Orthorhombic Sr4CoMoO8 from first principles

The starting structure is that of Sr4FeMoO8 (Cmmm), with Fe replaced by Co.

Method
VASP relaxed the atoms and the lattice in PBE+U, with PBE PAW potentials (O, Co, Sr_sv, Mo_pv), a 520 eV cutoff, Gaussian smearing of 0.05 eV, U = 3.32 eV on Co d, U = 4.38 eV on Mo d and 4×3×3 k-points along the computed cell's own vectors. r2SCAN was run once at that geometry, with no U, from the same starting spins. The spins are collinear and spin–orbit coupling is left out, so no moment has an orbital part. An atom's moment is the part within a sphere round it, so the atoms' moments needn't add up to the cell's. In a test, such moments on V to Ni lay typically 0.2 to 0.4 μB from measured ordered moments. In a test, a search of spin orders like the one below ended with antiparallel spins for three in four known antiferromagnets, and with parallel ones for seven in eight ferromagnets.

Computing times, on virtual CPUs of a shared server
Method | k-points | Work | Runs | Total CPU time
PBE+U (VASP) | 4×3×3 | 1 cell of 28 atoms, relaxed | 8 | 6.3 h
r2SCAN (VASP) | 4×3×3 | 1 cell of 28 atoms, fixed geometry | 1 | 78 min
A total includes any relaxation, mostly from another method's geometry, and further runs for band edges, spin states, other properties or references, whose cells and meshes can differ.

The PBE+U formation energy is against the pure elements, each relaxed by the same method but with no U on Co or Mo. It includes the fitted corrections of Wang et al. (2021) that the Materials Project uses: −0.687 eV for each O, −1.638 eV for each Co and −3.202 eV for each Mo. In a test on known compounds, such values lay typically 0.05 eV per atom from measured enthalpies, and over 0.18 in one case of ten. It doesn't show whether the crystal is stable against other compounds.

Structure
The crystal is orthorhombic (Cmmm). Its 28-atom cell in POSCAR format:
Sr4CoMoO8
1.0
-2.8024 6.3863 0
-5.6049 0 -5.6029
-5.6049 0 5.6029
O Co Sr Mo
16 2 8 2
Direct
0.6701 0.5825 0.5825
0.686 0.5785 0.0785
0.314 0.4215 0.9215
0.3299 0.9175 0.9175
0 0.7388 0.0016
0 0.2612 0.9984
0 0.5016 0.2388
0 0.4984 0.7612
0.6701 0.0825 0.0825
0.686 0.0785 0.5785
0.314 0.9215 0.4215
0.3299 0.4175 0.4175
0 0.2388 0.5016
0 0.7612 0.4984
0 0.0016 0.7388
0 0.9984 0.2612
0 0 0
0 0.5 0.5
0.2958 0.676 0.676
0.2884 0.6779 0.1779
0.7116 0.3221 0.8221
0.7042 0.824 0.824
0.2958 0.176 0.176
0.2884 0.1779 0.6779
0.7116 0.8221 0.3221
0.7042 0.324 0.324
0 0.5 0
0 0 0.5

Spin moments in μB, in the same order of atoms:
PBE+U: −0.06 0.00 0.00 0.06 0.03 0.03 −0.03 −0.03 0.06 0.00 0.00 −0.06 −0.03 −0.03 0.03 0.03 2.71 −2.71 0.00 0.00 0.00 0.00 0.00 0.00 0.00 0.00 0.00 0.00
r2SCAN: −0.08 0.00 0.00 0.08 0.05 0.05 −0.05 −0.05 0.08 0.00 0.00 −0.08 −0.05 −0.05 0.05 0.05 2.70 −2.70 0.00 0.00 0.00 0.00 0.00 0.00 0.00 0.00 0.00 0.00

Results
Property | Method and value
Net spin moment of the 28-atom cell | PBE+U gives 0.00 μB, r2SCAN gives 0.00 μB
Formation energy | PBE+U gives −2.682 eV/atom
Volume | PBE+U gives 14.33 Å³ per atom

In PBE+U the state given has antiparallel spins that cancel, and a gap at the computed k-points. Its spins started with sizes of 4 μB on Co. The cell was doubled to hold this order. The crystal was first relaxed from a start with parallel spins, and two other patterns of signs were then tried at that geometry. The lower lay 2 meV per atom of Co below the first state, so it was relaxed in its turn and is the one given. The first had parallel spins, with a net moment of 6.00 μB for this cell. So small a difference leaves the true order open. The relaxation kept the symmetry of the atoms and their starting spins. Any distortions of under 0.02 Å were then averaged out.